Sc4Bi4TeSe3 (I4mm)

This crystal was derived from ScAsTe (P4/nmm) by replacing As by Bi, then replacing 75% of the Te by Se in an ordered pattern.

The DFT code relaxed the cell in r2SCAN, with the DFT code's soft PAW datasets, plane waves to 500 eV, Gaussian smearing of 0.1 eV. That geometry also served for the hybrid HSE06. A copy was also relaxed with PBEsol and the machine-learned potential PET-MAD-S 1.6.

Computing times, on virtual CPUs of a shared AMD EPYC server
Method | k-points | One run
r2SCAN | 5×5×5 | 70 s on 1 CPU
PBEsol | 5×5×5 | 46 s on 1 CPU
r2SCAN+SOC | 5×5×5 | 77 s on 4 CPUs
HSE06 | 5×5×5 | 66 s on 8 CPUs
HSE12s | 5×5×5 | 67 s on 8 CPUs
PET-MAD-S 1.6 | n/a | under 1 s on 1 CPU
One run is the wall time to compute the 12-atom cell from scratch, at fixed geometry with those k-points, plus any analysis of its bands, orbitals and charges, which differs between methods.

A machine-learned potential finds that this structure, once disturbed, distorts and gains at least 49 meV per atom. HSE06 tends to make a metal's bands too wide and its moments too large, so a GGA is often nearer to measurement. The density of states is a broadened average over interpolated bands, and can be 20% or more from the value at the Fermi level itself.

data_Sc4Bi4TeSe3
_symmetry_space_group_name_H-M 'I4mm'
_symmetry_Int_Tables_number 107
_cell_length_a 5.989
_cell_length_b 5.989
_cell_length_c 17.207
_cell_angle_alpha 90
_cell_angle_beta 90
_cell_angle_gamma 90
loop_
_atom_site_label
_atom_site_fract_x
_atom_site_fract_y
_atom_site_fract_z
Sc1 0 0.5 0.4023
Sc2 0 0 0.6061
Sc3 0 0 0.0924
Bi1 0.2501 0.2501 0.2494
Se1 0 0.5 0.0612
Te1 0 0 0.4395
Se2 0 0 0.9374

Method | Formation energy (eV/atom) | Volume per atom (Å³) | Density of states within 0.4 eV of E_F (states/eV per atom)
r2SCAN | −0.949 | 25.72 | 0.28
HSE06 | n/a | n/a | 0.22
PBEsol | −0.858 | 24.83 | 0.31
PET-MAD-S 1.6 | −0.969 | 25.60 | n/a

It has no band gap in r2SCAN, and the states at the Fermi level are mainly Bi p and Sc d. It has none in HSE06 or HSE12s either.

At 0 K, PET-MAD-S 1.6 finds it unstable, with imaginary vibration at the zone centre (down to 92i cm⁻¹).